Monoclinic Mg5NiO6 from first principles

The starting structure is a calculated one from the Alexandria database (agm006120170).

The geometry is from r2SCAN (our DFT code, 500 eV cutoff) under symmetry constraints. Single-point runs followed with G0W0@HSE06 (VASP) and PBEsol+SOC (VASP). Values from PBEsol (our DFT code) follow a separate relaxation.

Computing times, on virtual CPUs of a shared AMD EPYC server
Method | k-points | One run
r2SCAN (our DFT code) | 7×7×7 | 2.8 min on 1 CPU
PBEsol (our DFT code) | 7×7×7 | 96 s on 1 CPU
PBEsol+SOC (VASP) | 7×7×7 | not given
r2SCAN+rVV10 (our DFT code) | 7×7×7 | 78 s on 1 CPU
HISS (our DFT code) | 3×3×3 | 75 s on 1 CPU
HSE06 (our DFT code) | 3×3×3 | 74 s on 1 CPU
G0W0@HSE06 (VASP) | 2×2×2 | not given
evGW0@r2SCAN (VASP) | 2×2×2 | not given
PBEsol+DMFT (w2dynamics) | 6×8×8 | not given
One run is the wall time to compute the 12-atom cell from scratch, at fixed geometry with those k-points, plus any analysis of its bands, orbitals and charges, which differs between methods. Semilocal runs correct the energies, forces and stresses of HISS (our DFT code) and HSE06 (our DFT code) for a coarse k-mesh, and a single run's time leaves them out. DMFT's k-points and times are for primitive cells, which can have fewer atoms, and one run covers its bands and all the iterations of its loop.

The G0W0@HSE06 gap is rough, as its basis and k-mesh aren't fully converged. Bulk Mg5NiO6 was computed with parallel spins. At its relaxed geometry under PBEsol, the lower of two antiparallel starts ends within 15 meV per magnetic atom, so the true order is left open.

The crystal is monoclinic, C2/m (No. 12), with a = 5.140 Å, b = 8.901 Å, c = 5.138 Å, β = 109.5°. Its sites are O 4i (0.249, 0, 0.751), 8j (0.249, 0.168, 0.249); Mg 2a (0, 0, 0), 4g (0, 0.335, 0), 4h (0, 0.167, 1/2); Ni 2d (0, 1/2, 1/2). Mg has 6 O at 2.09 to 2.10 Å; Ni has 6 O at 2.11 Å.

At 0 K, r2SCAN finds no imaginary vibration at the zone centre.

Property | Method and value
Band gap (eV) | r2SCAN gives 3.02, G0W0@HSE06 gives 6.59, PBEsol gives 1.47, PBEsol+SOC gives 1.42
Formation energy (eV/atom) | r2SCAN gives −2.674, PBEsol gives −2.410
Spin moment per atom (μB) | r2SCAN gives 0.17, PBEsol gives 0.17, PBEsol+SOC gives 0.17
Volume per atom (Å³) | r2SCAN gives 9.23, PBEsol gives 9.25
Bulk modulus (GPa) | PBEsol gives 166
Harmonic-mean hole mass (m_e) | r2SCAN gives 1.52

In r2SCAN the valence edge is mainly O p and Ni d; the conduction edge is mainly Ni d. The self-consistent evGW0@r2SCAN in the program VASP gives a band gap of 6.21 eV. Dynamical mean-field theory (PBEsol+DMFT in w2dynamics; U = 8.9 eV and J = 0.93 eV on Ni d; a static U of 8 eV on O p) describes the paramagnet at 600 K. Such results depend on U and J, and a gap is typically 0.6 eV off. The paramagnet is an insulator, whose states are 45% Ni d just below the gap and 90% just above. It has a gap of about 6.0 eV and unscreened d moments of up to 1.9 μB.